Relaxed structures: PtPdAgB

Films of PtPdAgB with (11-20) faces were cut to different thicknesses. Each has the bulk's composition, and bare surfaces. Indices refer to the conventional cell of the ordered crystal (R3m). The in-plane lattice was held at the bulk's, and all atoms relaxed.

PtPdAgB (R3m), relaxed in PBEsol:
{"group": "R3m", "cell": {"a": 3.083, "c": 20.281}, "sites": [["Ag", "3a", 0, 0, 0.7754], ["B", "3a", 0, 0, 0.6069], ["Pd", "3a", 0, 0, 0.0005], ["Pt", "3a", 0, 0, 0.2195]]}

The (11-20) surface of PtPdAgB (R3m), 4.6 Å film, relaxed in r2SCAN:
12
Lattice="6.9797 -0.0488 0 -1.3705 5.2524 0 0 0 16.072" pbc="T T F"
Pt 1.862 1.392 6.448
Pd -0.589 2.819 6.565
Ag 3.735 3.586 6.602
B 0.024 4.736 6.609
Pd 6.85 -0.033 8.036
Ag 4.357 1.16 8.036
B 0.779 2.042 8.036
Pt 1.423 4.069 8.036
Pd -0.589 2.819 9.507
Ag 3.735 3.586 9.47
B 0.024 4.736 9.463
Pt 1.862 1.392 9.625

The (11-20) surface of PtPdAgB (R3m), 4.6 Å film, relaxed in PBEsol:
12
Lattice="6.9908 -0.0155 0 -1.3483 5.167 0 0 0 16.072" pbc="T T F"
Pt 1.927 1.384 6.528
Pd -0.592 2.753 6.565
Ag 3.754 3.564 6.638
B 0.022 4.659 6.572
Pd 6.882 -0.009 8.036
Ag 4.41 1.151 8.036
B 0.727 2.024 8.036
Pt 1.421 4.043 8.036
Ag 3.754 3.564 9.434
Pt 1.927 1.384 9.544
Pd -0.592 2.753 9.507
B 0.022 4.659 9.5

The (11-20) surface of PtPdAgB (R3m), 6.1 Å film, relaxed in r2SCAN:
16
Lattice="6.9797 -0.0488 0 -1.3705 5.2524 0 0 0 17.6081" pbc="T T F"
Pt 1.921 1.36 6.481
Pd -0.61 2.748 6.503
B -0.108 4.722 6.528
Ag 3.76 3.62 6.813
Ag 4.399 1.097 7.878
Pt 1.295 4.137 7.919
B 0.817 2.096 7.962
Pd 6.958 -0.01 8.123
Pd 6.273 2.616 9.485
B 0.132 4.722 9.646
Pt 1.98 1.511 9.689
Ag 3.714 3.723 9.73
Ag 4.445 0.994 10.795
Pd 0.075 0.122 11.105
B 0.577 2.095 11.08
Pt 1.236 3.987 11.127

The (11-20) surface of PtPdAgB (R3m), 6.1 Å film, relaxed in PBEsol:
16
Lattice="6.9908 -0.0155 0 -1.3483 5.167 0 0 0 17.6081" pbc="T T F"
B -0.059 4.654 6.512
Pt 1.968 1.373 6.573
Pd -0.616 2.7 6.559
Ag 3.778 3.583 6.809
Ag 4.42 1.107 7.94
Pt 1.334 4.079 7.919
B 0.768 2.054 8.004
Pd 6.964 0.009 8.09
Pd 6.289 2.592 9.518
B 0.094 4.637 9.605
Pt 2.008 1.496 9.689
Ag 3.745 3.691 9.668
Ag 4.452 0.999 10.799
Pd 0.058 0.117 11.049
Pt 1.294 3.956 11.035
B 0.615 2.07 11.096

The (11-20) surface of PtPdAgB (R3m), 7.7 Å film, relaxed in r2SCAN:
20
Lattice="6.9797 -0.0488 0 -1.3705 5.2524 0 0 0 19.1441" pbc="T T F"
B -0.099 4.716 6.447
Pt 1.925 1.357 6.477
Pd -0.637 2.754 6.472
Ag 3.757 3.598 6.714
Pt 1.317 4.117 7.844
B 0.736 2.078 7.926
Ag 4.406 1.138 8.049
Pd 5.584 5.199 8.052
Pt 1.904 1.472 9.572
Pd -0.627 2.718 9.572
Ag 3.647 3.786 9.572
B 0.263 4.693 9.572
Ag 4.406 1.138 11.096
Pd 5.584 5.199 11.092
B 0.736 2.078 11.218
Pt 1.317 4.117 11.3
Ag 3.757 3.598 12.43
Pt 1.925 1.357 12.667
Pd -0.637 2.754 12.672
B -0.099 4.716 12.697

The (11-20) surface of PtPdAgB (R3m), 7.7 Å film, relaxed in PBEsol:
20
Lattice="6.9908 -0.0155 0 -1.3483 5.167 0 0 0 19.1441" pbc="T T F"
Pd -0.64 2.706 6.517
B -0.066 4.65 6.457
Pt 1.979 1.358 6.575
Ag 3.784 3.564 6.761
Pt 1.348 4.062 7.867
B 0.695 2.044 7.96
Ag 4.432 1.128 8.072
Pd 5.626 5.141 8.069
Pt 1.936 1.48 9.572
Pd -0.646 2.658 9.572
Ag 3.668 3.762 9.572
B 0.244 4.617 9.572
Ag 4.432 1.128 11.072
Pd 5.626 5.141 11.075
B 0.695 2.044 11.184
Pt 1.348 4.062 11.277
Ag 3.784 3.564 12.383
Pt 1.979 1.358 12.569
Pd -0.64 2.706 12.627
B -0.066 4.65 12.687

The (11-20) surface of PtPdAgB (R3m), 9.2 Å film, relaxed in r2SCAN:
24
Lattice="6.9797 -0.0488 0 -1.3705 5.2524 0 0 0 20.6801" pbc="T T F"
Pt 1.94 1.367 6.464
Pd -0.63 2.776 6.505
B -0.051 4.727 6.507
Ag 3.752 3.602 6.762
B 0.773 2.081 7.927
Pt 1.326 4.103 7.913
Ag 4.396 1.117 7.978
Pd 6.934 -0.025 8.062
Pd -0.672 2.645 9.532
B 0.062 4.69 9.545
Pt 1.948 1.454 9.583
Ag 3.694 3.768 9.672
Ag 4.379 1.141 11.008
Pd 0.014 0.019 11.148
B 0.747 2.064 11.135
Pt 1.263 4.08 11.097
Pd 6.249 2.601 12.618
Ag 3.711 3.743 12.702
Pt 2.012 1.477 12.767
B 0.088 4.708 12.753
Ag 4.438 0.976 13.918
Pd 0.055 0.15 14.175
B 0.635 2.101 14.173
Pt 1.255 3.993 14.216

The (11-20) surface of PtPdAgB (R3m), 9.2 Å film, relaxed in PBEsol:
24
Lattice="6.9908 -0.0155 0 -1.3483 5.167 0 0 0 20.6801" pbc="T T F"
B -0.03 4.663 6.535
Pt 1.983 1.373 6.565
Pd -0.634 2.728 6.588
Ag 3.781 3.563 6.809
Pt 1.366 4.056 7.933
Ag 4.415 1.12 8.05
B 0.752 2.05 7.988
Pd 6.939 0.007 8.08
B 0.06 4.605 9.538
Pt 1.983 1.442 9.613
Pd -0.67 2.593 9.567
Ag 3.719 3.729 9.662
Ag 4.393 1.146 11.018
Pd 0.004 0.009 11.113
B 0.735 2.022 11.143
Pt 1.309 4.026 11.068
Pd 6.264 2.591 12.6
Ag 3.74 3.703 12.631
Pt 2.04 1.473 12.747
B 0.078 4.633 12.693
Ag 4.455 0.98 13.871
Pd 0.04 0.144 14.092
B 0.644 2.079 14.145
Pt 1.309 3.956 14.115
